Relaxed structures: La4Pt2Pd2As3P

Biaxial strain was applied to La4Pt2Pd2As3P in the (001) plane. Positive strain is tensile. Indices refer to the conventional cell of the ordered crystal (C2). On the hexagonal axes of the simpler crystal in which As and P aren't told apart, (001) is of the type {0001}. The atoms and the rest of the lattice relaxed, so that the only stress is the imposed one.

La4Pt2Pd2As3P (C2), relaxed in r2SCAN (VASP):
{"group": "C2", "cell": {"a": 8.697, "b": 15.062, "c": 9.212, "beta": 118.16}, "sites": [["As", "2a", 0, 0.9144, 0], ["As", "2b", 0, 0.8338, 0.5], ["As", "4c", 0.2467, 0.6668, 0.9986], ["As", "4c", 0.2478, 0.0819, 0.4993], ["La", "4c", 0.1227, 0.2506, 0.2497], ["La", "4c", 0.1229, 0.4978, 0.7497], ["La", "4c", 0.1275, 0.9992, 0.752], ["La", "4c", 0.1283, 0.7497, 0.2528], ["P", "2a", 0, 0.416, 0], ["P", "2b", 0, 0.3325, 0.5], ["Pd", "2b", 0, 0.1717, 0.5], ["Pd", "2b", 0, 0.666, 0.5], ["Pd", "4c", 0.2421, 0.4129, 0.5016], ["Pt", "2a", 0, 0.0827, 0], ["Pt", "2a", 0, 0.5754, 0], ["Pt", "4c", 0.2397, 0.3363, 0.0009]]}

La4Pt2Pd2As3P (C2), -2% biaxial strain in the (001) plane, relaxed in r2SCAN (VASP):
{"group": "C2", "cell": {"a": 8.523, "b": 14.76, "c": 9.281, "beta": 117.33}, "sites": [["As", "2a", 0, 0.3354, 0], ["As", "2b", 0, 0.4159, 0.5], ["As", "4c", 0.247, 0.1683, 0.4989], ["As", "4c", 0.2479, 0.5834, 0.9997], ["La", "4c", 0.1233, 0.752, 0.7502], ["La", "4c", 0.1233, 0.9995, 0.2494], ["La", "4c", 0.1269, 0.5007, 0.2514], ["La", "4c", 0.1281, 0.2511, 0.7528], ["P", "2a", 0, 0.8341, 0], ["P", "2b", 0, 0.9175, 0.5], ["Pd", "2a", 0, 0.1675, 0], ["Pd", "2a", 0, 0.673, 0], ["Pd", "4c", 0.2423, 0.9146, 0.0011], ["Pt", "2b", 0, 0.0775, 0.5], ["Pt", "2b", 0, 0.5842, 0.5], ["Pt", "4c", 0.2406, 0.8375, 0.501]]}

La4Pt2Pd2As3P (C2), -2% biaxial strain in the (001) plane, relaxed in PBEsol (VASP):
{"group": "C2", "cell": {"a": 8.452, "b": 14.636, "c": 9.163, "beta": 117.46}, "sites": [["As", "2a", 0, 0.3354, 0], ["As", "2b", 0, 0.4159, 0.5], ["As", "4c", 0.2468, 0.1682, 0.4984], ["As", "4c", 0.2479, 0.5835, 0.9994], ["La", "4c", 0.1232, 0.9995, 0.2493], ["La", "4c", 0.1233, 0.752, 0.7503], ["La", "4c", 0.127, 0.5006, 0.2511], ["La", "4c", 0.1281, 0.2511, 0.7525], ["P", "2a", 0, 0.8341, 0], ["P", "2b", 0, 0.9175, 0.5], ["Pd", "2a", 0, 0.1675, 0], ["Pd", "2a", 0, 0.6728, 0], ["Pd", "4c", 0.2428, 0.9148, 0.0014], ["Pt", "2b", 0, 0.0777, 0.5], ["Pt", "2b", 0, 0.5841, 0.5], ["Pt", "4c", 0.2411, 0.8373, 0.5013]]}

La4Pt2Pd2As3P (C2), -1% biaxial strain in the (001) plane, relaxed in r2SCAN (VASP):
{"group": "C2", "cell": {"a": 8.61, "b": 14.91, "c": 9.247, "beta": 117.74}, "sites": [["As", "2a", 0, 0.3353, 0], ["As", "2b", 0, 0.4159, 0.5], ["As", "4c", 0.247, 0.1683, 0.4989], ["As", "4c", 0.248, 0.5835, 0.9996], ["La", "4c", 0.123, 0.7521, 0.75], ["La", "4c", 0.1233, 0.9994, 0.2496], ["La", "4c", 0.1272, 0.5006, 0.2516], ["La", "4c", 0.1283, 0.2512, 0.7527], ["P", "2a", 0, 0.8341, 0], ["P", "2b", 0, 0.9175, 0.5], ["Pd", "2a", 0, 0.1675, 0], ["Pd", "2a", 0, 0.6731, 0], ["Pd", "4c", 0.2422, 0.9146, 0.0012], ["Pt", "2b", 0, 0.0772, 0.5], ["Pt", "2b", 0, 0.5841, 0.5], ["Pt", "4c", 0.2402, 0.8376, 0.5011]]}

La4Pt2Pd2As3P (C2), -1% biaxial strain in the (001) plane, relaxed in PBEsol (VASP):
{"group": "C2", "cell": {"a": 8.539, "b": 14.785, "c": 9.119, "beta": 117.92}, "sites": [["As", "2a", 0, 0.3352, 0], ["As", "2b", 0, 0.416, 0.5], ["As", "4c", 0.2467, 0.1683, 0.4981], ["As", "4c", 0.2478, 0.5835, 0.9991], ["La", "4c", 0.123, 0.7521, 0.7501], ["La", "4c", 0.1231, 0.9994, 0.2494], ["La", "4c", 0.1272, 0.5007, 0.2514], ["La", "4c", 0.1283, 0.2512, 0.7525], ["P", "2a", 0, 0.834, 0], ["P", "2b", 0, 0.9176, 0.5], ["Pd", "2a", 0, 0.1675, 0], ["Pd", "2a", 0, 0.6728, 0], ["Pd", "4c", 0.2428, 0.9147, 0.0016], ["Pt", "2b", 0, 0.0776, 0.5], ["Pt", "2b", 0, 0.5842, 0.5], ["Pt", "4c", 0.2409, 0.8375, 0.5014]]}

La4Pt2Pd2As3P (C2), +1% biaxial strain in the (001) plane, relaxed in r2SCAN (VASP):
{"group": "C2", "cell": {"a": 8.784, "b": 15.212, "c": 9.174, "beta": 118.6}, "sites": [["As", "2a", 0, 0.9142, 0], ["As", "2b", 0, 0.8339, 0.5], ["As", "4c", 0.2466, 0.6667, 0.9984], ["As", "4c", 0.2478, 0.0821, 0.4994], ["La", "4c", 0.1224, 0.2507, 0.2494], ["La", "4c", 0.1233, 0.4977, 0.75], ["La", "4c", 0.1278, 0.9991, 0.7528], ["La", "4c", 0.1285, 0.7496, 0.2527], ["P", "2a", 0, 0.4159, 0], ["P", "2b", 0, 0.3326, 0.5], ["Pd", "2b", 0, 0.172, 0.5], ["Pd", "2b", 0, 0.6661, 0.5], ["Pd", "4c", 0.2419, 0.413, 0.5016], ["Pt", "2a", 0, 0.0826, 0], ["Pt", "2a", 0, 0.575, 0], ["Pt", "4c", 0.2393, 0.3363, 0.0009]]}

La4Pt2Pd2As3P (C2), +1% biaxial strain in the (001) plane, relaxed in PBEsol (VASP):
{"group": "C2", "cell": {"a": 8.711, "b": 15.084, "c": 9.037, "beta": 118.81}, "sites": [["As", "2a", 0, 0.3352, 0], ["As", "2b", 0, 0.4159, 0.5], ["As", "4c", 0.2465, 0.1682, 0.4978], ["As", "4c", 0.2478, 0.5837, 0.9989], ["La", "4c", 0.1224, 0.7523, 0.7495], ["La", "4c", 0.1231, 0.9991, 0.2498], ["La", "4c", 0.1277, 0.5007, 0.252], ["La", "4c", 0.1287, 0.2512, 0.7524], ["P", "2a", 0, 0.8341, 0], ["P", "2b", 0, 0.9175, 0.5], ["Pd", "2a", 0, 0.1676, 0], ["Pd", "2a", 0, 0.6731, 0], ["Pd", "4c", 0.2428, 0.9147, 0.0022], ["Pt", "2b", 0, 0.0771, 0.5], ["Pt", "2b", 0, 0.5841, 0.5], ["Pt", "4c", 0.2405, 0.8376, 0.5018]]}

La4Pt2Pd2As3P (C2), +2% biaxial strain in the (001) plane, relaxed in r2SCAN (VASP):
{"group": "C2", "cell": {"a": 8.871, "b": 15.362, "c": 9.138, "beta": 119.03}, "sites": [["As", "2a", 0, 0.9143, 0], ["As", "2b", 0, 0.8338, 0.5], ["As", "4c", 0.247, 0.6667, 0.9992], ["As", "4c", 0.2484, 0.0821, 0.5004], ["La", "4c", 0.1222, 0.2509, 0.2491], ["La", "4c", 0.1231, 0.4976, 0.7499], ["La", "4c", 0.1284, 0.9992, 0.7528], ["La", "4c", 0.129, 0.7496, 0.253], ["P", "2a", 0, 0.4159, 0], ["P", "2b", 0, 0.3325, 0.5], ["Pd", "2b", 0, 0.1722, 0.5], ["Pd", "2b", 0, 0.666, 0.5], ["Pd", "4c", 0.2417, 0.4128, 0.5018], ["Pt", "2a", 0, 0.0826, 0], ["Pt", "2a", 0, 0.5746, 0], ["Pt", "4c", 0.2389, 0.3366, 0.0014]]}

La4Pt2Pd2As3P (C2), +2% biaxial strain in the (001) plane, relaxed in PBEsol (VASP):
{"group": "C2", "cell": {"a": 8.797, "b": 15.233, "c": 9.002, "beta": 119.25}, "sites": [["As", "2a", 0, 0.3351, 0], ["As", "2b", 0, 0.416, 0.5], ["As", "4c", 0.2468, 0.1682, 0.4984], ["As", "4c", 0.248, 0.5837, 0.9991], ["La", "4c", 0.122, 0.7525, 0.7493], ["La", "4c", 0.1228, 0.999, 0.2499], ["La", "4c", 0.1281, 0.5007, 0.2521], ["La", "4c", 0.129, 0.2511, 0.7526], ["P", "2a", 0, 0.834, 0], ["P", "2b", 0, 0.9175, 0.5], ["Pd", "2a", 0, 0.1675, 0], ["Pd", "2a", 0, 0.6732, 0], ["Pd", "4c", 0.2427, 0.9145, 0.0026], ["Pt", "2b", 0, 0.0769, 0.5], ["Pt", "2b", 0, 0.5842, 0.5], ["Pt", "4c", 0.2403, 0.8378, 0.5022]]}

La4Pt2Pd2As3P (C2), +2% biaxial strain in the (001) plane, other dimensions held, relaxed in r2SCAN (VASP):
{"group": "C2", "cell": {"a": 8.871, "b": 15.362, "c": 9.253, "beta": 118.64}, "sites": [["As", "2a", 0, 0.9142, 0], ["As", "2b", 0, 0.8339, 0.5], ["As", "4c", 0.2467, 0.6668, 0.9988], ["As", "4c", 0.248, 0.0821, 0.4996], ["La", "4c", 0.122, 0.2507, 0.2489], ["La", "4c", 0.1231, 0.4977, 0.7504], ["La", "4c", 0.1282, 0.9991, 0.7533], ["La", "4c", 0.1288, 0.7497, 0.2531], ["P", "2a", 0, 0.4159, 0], ["P", "2b", 0, 0.3326, 0.5], ["Pd", "2b", 0, 0.1724, 0.5], ["Pd", "2b", 0, 0.6662, 0.5], ["Pd", "4c", 0.2413, 0.4128, 0.5016], ["Pt", "2a", 0, 0.0825, 0], ["Pt", "2a", 0, 0.5743, 0], ["Pt", "4c", 0.2384, 0.3367, 0.001]]}

La4Pt2Pd2As3P (C2), +2% biaxial strain in the (001) plane, other dimensions held, relaxed in PBEsol (VASP):
{"group": "C2", "cell": {"a": 8.797, "b": 15.233, "c": 9.122, "beta": 118.83}, "sites": [["As", "2a", 0, 0.3352, 0], ["As", "2b", 0, 0.4159, 0.5], ["As", "4c", 0.2466, 0.1682, 0.4983], ["As", "4c", 0.2479, 0.5837, 0.9992], ["La", "4c", 0.1222, 0.7524, 0.7491], ["La", "4c", 0.1231, 0.9991, 0.2501], ["La", "4c", 0.1281, 0.5006, 0.2526], ["La", "4c", 0.1288, 0.2512, 0.7527], ["P", "2a", 0, 0.8341, 0], ["P", "2b", 0, 0.9175, 0.5], ["Pd", "2a", 0, 0.1676, 0], ["Pd", "2a", 0, 0.6735, 0], ["Pd", "4c", 0.2422, 0.9145, 0.0021], ["Pt", "2b", 0, 0.0766, 0.5], ["Pt", "2b", 0, 0.5841, 0.5], ["Pt", "4c", 0.2397, 0.8378, 0.5017]]}
